MgY3C (Pm-3m)

The starting structure is a calculated one, made by putting other elements into a structure from the Materials Project or the Crystallography Open Database and relaxing it with the learned potential PET-OMat.

Structure relaxed by r2SCAN in the program VASP. Relaxed separately: PBEsol (VASP).

Computing times, on virtual CPUs of a shared AMD EPYC server
Method | k-points | One run
r2SCAN (VASP) | 7×7×7 | 1.9 min on 1 CPU
PBEsol (VASP) | 7×7×7 | 38 s on 1 CPU
r2SCAN-L (VASP) | 7×7×7 | 5.9 min on 1 CPU
LAK (VASP) | 7×7×7 | 5.3 min on 1 CPU
HSE06 (VASP) | 8×8×8 | 12 min on 12 CPUs
One run is the wall time to compute the 5-atom cell from scratch, at fixed geometry with those k-points, plus any analysis of its bands, orbitals and charges, which differs between methods. HSE06 (VASP) takes its exact exchange from every second k-point along each axis.

The formation energy's elemental references include diamond-cubic C. The thermal expansion is from quasi-harmonic theory to first order, for the perfect crystal. Against 74 measured crystals, r2SCAN's mean coefficient was typically 10% off, and one time in ten 30% or more. PBEsol's was no worse, at 9% and 21%. The phonons were computed in supercells, with k-meshes of their own and a smearing of 0.3 eV. The learned potential's expansion is only a rough guide: typically 10% off PBEsol's, and at times a third or more. A metal's electrons add a small part, which the learned potential leaves out. The heat capacity is that of harmonic phonons and any free electrons at the static lattice, with the work of expansion. Against 65 measured crystals, the heat capacity in r2SCAN or PBEsol was typically 1.5% off, and one time in ten 5% or more.

data_MgY3C
_symmetry_space_group_name_H-M 'Pm-3m'
_symmetry_Int_Tables_number 221
_cell_length_a 4.993
_cell_length_b 4.993
_cell_length_c 4.993
_cell_angle_alpha 90
_cell_angle_beta 90
_cell_angle_gamma 90
loop_
_atom_site_label
_atom_site_fract_x
_atom_site_fract_y
_atom_site_fract_z
C1 0.5 0.5 0.5
Mg1 0 0 0
Y1 0 0.5 0.5

At 0 K, r2SCAN finds no imaginary vibration at the zone centre.

Property | Method and value
Formation energy (eV/atom) | r2SCAN gives −0.342, PBEsol gives −0.232
Volume per atom (Å³) | r2SCAN gives 24.90, PBEsol gives 23.93
Mean linear thermal expansion coefficient at 300 K (10⁻⁶/K) | r2SCAN gives 8.03, PBEsol gives 8.05
Heat capacity at constant pressure at 300 K (J/(K·mol of atoms)) | r2SCAN gives 23.9, PBEsol gives 24.0

It has no band gap in r2SCAN, and the states at the Fermi level are mainly Y d and Y p. It has none in HSE06 either.